Relaxed structures: In4AlP3Sb2

In In4AlP3Sb2, a fraction x of the Al atoms was replaced by Ga. Every composition used one cell of 20 atoms with 2 of these sites, and the atoms and the lattice relaxed.

In4AlP3Sb2 (Imm2), relaxed in HSE06:
{"group": "Imm2", "cell": {"a": 4.281, "b": 4.308, "c": 30.365}, "sites": [["Al", "2b", 0, 0.5, 0.0625], ["In", "2b", 0, 0.5, 0.2443], ["In", "2b", 0, 0.5, 0.4539], ["In", "2b", 0, 0.5, 0.6502], ["In", "2b", 0, 0.5, 0.8387], ["P", "2a", 0, 0, 0.1974], ["P", "2a", 0, 0, 0.6026], ["P", "2a", 0, 0, 0.7916], ["Sb", "2a", 0, 0, 0.012], ["Sb", "2a", 0, 0, 0.3967]]}

In8AlGaP6Sb4 (C2), relaxed in PBEsol:
{"group": "C2", "cell": {"a": 6.049, "b": 30.278, "c": 6.049, "beta": 90.37}, "sites": [["Al", "2b", 0, 0.3136, 0.5], ["Ga", "2a", 0, 0.8117, 0], ["In", "2a", 0, 0.2039, 0], ["In", "2a", 0, 0.4003, 0], ["In", "2a", 0, 0.5884, 0], ["In", "2a", 0, 0.994, 0], ["In", "2b", 0, 0.0884, 0.5], ["In", "2b", 0, 0.4942, 0.5], ["In", "2b", 0, 0.7039, 0.5], ["In", "2b", 0, 0.9003, 0.5], ["P", "4c", 0.2488, 0.8529, 0.2488], ["P", "4c", 0.2497, 0.4475, 0.2503], ["P", "4c", 0.2499, 0.0415, 0.2499], ["Sb", "4c", 0.2488, 0.2621, 0.2511], ["Sb", "4c", 0.25, 0.1466, 0.7499]]}

In4GaP3Sb2 (Imm2), relaxed in HSE06:
{"group": "Imm2", "cell": {"a": 4.282, "b": 4.301, "c": 30.419}, "sites": [["Ga", "2b", 0, 0.5, 0.0621], ["In", "2b", 0, 0.5, 0.2443], ["In", "2b", 0, 0.5, 0.4538], ["In", "2b", 0, 0.5, 0.6504], ["In", "2b", 0, 0.5, 0.8387], ["P", "2a", 0, 0, 0.1975], ["P", "2a", 0, 0, 0.6031], ["P", "2a", 0, 0, 0.7917], ["Sb", "2a", 0, 0, 0.0118], ["Sb", "2a", 0, 0, 0.3966]]}

In4GaP3Sb2 (Imm2), relaxed in PBEsol:
{"group": "Imm2", "cell": {"a": 4.262, "b": 4.287, "c": 30.301}, "sites": [["Ga", "2b", 0, 0.5, 0.0624], ["In", "2b", 0, 0.5, 0.2441], ["In", "2b", 0, 0.5, 0.4539], ["In", "2b", 0, 0.5, 0.6503], ["In", "2b", 0, 0.5, 0.8384], ["P", "2a", 0, 0, 0.1975], ["P", "2a", 0, 0, 0.6031], ["P", "2a", 0, 0, 0.7915], ["Sb", "2a", 0, 0, 0.0122], ["Sb", "2a", 0, 0, 0.3966]]}
